Relaxed structures: Mg2Ga2S5

In Mg2Ga2S5, a fraction x of the Ga atoms was replaced by Al. Every composition used one cell of 18 atoms with 4 of these sites, and the atoms and the lattice relaxed.

Mg2Ga2S5 (C2/m), relaxed in r2SCAN+D3(BJ) (VASP):
{"group": "C2/m", "cell": {"a": 6.37, "b": 3.684, "c": 15.159, "beta": 90.02}, "sites": [["Ga", "4i", 0.1666, 0.5, 0.3306], ["Mg", "4i", 0.1665, 0.5, 0.901], ["S", "2a", 0, 0, 0], ["S", "4i", 0.1668, 0.5, 0.604], ["S", "4i", 0.1672, 0.5, 0.187]]}

Mg2Ga2S5 (C2/m), relaxed in rev-vdW-DF2 (VASP):
{"group": "C2/m", "cell": {"a": 6.418, "b": 3.711, "c": 15.213, "beta": 90.02}, "sites": [["Ga", "4i", 0.1664, 0.5, 0.3312], ["Mg", "4i", 0.1665, 0.5, 0.9006], ["S", "2a", 0, 0, 0], ["S", "4i", 0.167, 0.5, 0.6022], ["S", "4i", 0.1671, 0.5, 0.1868]]}

Mg4AlGa3S10 (Cm), relaxed in rev-vdW-DF2 (VASP):
{"group": "Cm", "cell": {"a": 31.083, "b": 3.707, "c": 6.411, "beta": 101.88}, "sites": [["Al", "2a", 0.3337, 0, 0.9999], ["Ga", "2a", 0.1655, 0.5, 0.9992], ["Ga", "2a", 0.1657, 0, 0.4992], ["Ga", "2a", 0.3349, 0.5, 0.5026], ["Mg", "2a", 0.0495, 0, 0.7153], ["Mg", "2a", 0.0497, 0.5, 0.2167], ["Mg", "2a", 0.45, 0.5, 0.2807], ["Mg", "2a", 0.4503, 0, 0.7863], ["S", "2a", 0, 0, 0.0001], ["S", "2a", 0.0933, 0.5, 0.9261], ["S", "2a", 0.0935, 0, 0.4263], ["S", "2a", 0.199, 0, 0.866], ["S", "2a", 0.1991, 0.5, 0.3658], ["S", "2a", 0.3015, 0, 0.6369], ["S", "2a", 0.3021, 0.5, 0.1332], ["S", "2a", 0.4053, 0, 0.0724], ["S", "2a", 0.407, 0.5, 0.5737], ["S", "2a", 0.4998, 0, 0.4995]]}

Mg2AlGaS5 (C2/m), relaxed in rev-vdW-DF2 (VASP):
{"group": "C2/m", "cell": {"a": 31.074, "b": 3.703, "c": 6.403, "beta": 101.87}, "sites": [["Al", "4i", 0.0837, 0, 0.7499], ["Ga", "4i", 0.0849, 0.5, 0.2526], ["Mg", "4i", 0.2, 0.5, 0.0303], ["Mg", "4i", 0.2006, 0, 0.5372], ["S", "4i", 0.0514, 0, 0.3867], ["S", "4i", 0.0519, 0.5, 0.8832], ["S", "4i", 0.1552, 0, 0.8224], ["S", "4i", 0.157, 0.5, 0.3239], ["S", "4i", 0.2498, 0, 0.2495]]}

Mg4Al3GaS10 (Cm), relaxed in rev-vdW-DF2 (VASP):
{"group": "Cm", "cell": {"a": 31.054, "b": 3.699, "c": 6.397, "beta": 101.87}, "sites": [["Al", "2a", 0.1658, 0.5, 0.9996], ["Al", "2a", 0.1659, 0, 0.4996], ["Al", "2a", 0.3337, 0, 0.9996], ["Ga", "2a", 0.3348, 0.5, 0.5023], ["Mg", "2a", 0.0497, 0, 0.7156], ["Mg", "2a", 0.0499, 0.5, 0.217], ["Mg", "2a", 0.4503, 0.5, 0.2809], ["Mg", "2a", 0.4506, 0, 0.7865], ["S", "2a", 0.0002, 0, 0.0002], ["S", "2a", 0.0944, 0.5, 0.9273], ["S", "2a", 0.0945, 0, 0.4275], ["S", "2a", 0.1976, 0, 0.8649], ["S", "2a", 0.1977, 0.5, 0.3647], ["S", "2a", 0.3012, 0, 0.6364], ["S", "2a", 0.3018, 0.5, 0.1327], ["S", "2a", 0.4052, 0, 0.0722], ["S", "2a", 0.4069, 0.5, 0.5735], ["S", "2a", 0.5, 0, 0.4997]]}

Mg2Al2S5 (C2/m), relaxed in r2SCAN+D3(BJ) (VASP):
{"group": "C2/m", "cell": {"a": 6.349, "b": 3.669, "c": 15.152, "beta": 90.01}, "sites": [["Al", "4i", 0.1664, 0.5, 0.3306], ["Mg", "4i", 0.1667, 0.5, 0.901], ["S", "2a", 0, 0, 0], ["S", "4i", 0.1668, 0.5, 0.1887], ["S", "4i", 0.167, 0.5, 0.6066]]}

Mg2Al2S5 (C2/m), relaxed in rev-vdW-DF2 (VASP):
{"group": "C2/m", "cell": {"a": 6.39, "b": 3.694, "c": 15.188, "beta": 90.01}, "sites": [["Al", "4i", 0.1661, 0.5, 0.3318], ["Mg", "4i", 0.1666, 0.5, 0.9006], ["S", "2a", 0, 0, 0], ["S", "4i", 0.1669, 0.5, 0.189], ["S", "4i", 0.1673, 0.5, 0.6043]]}
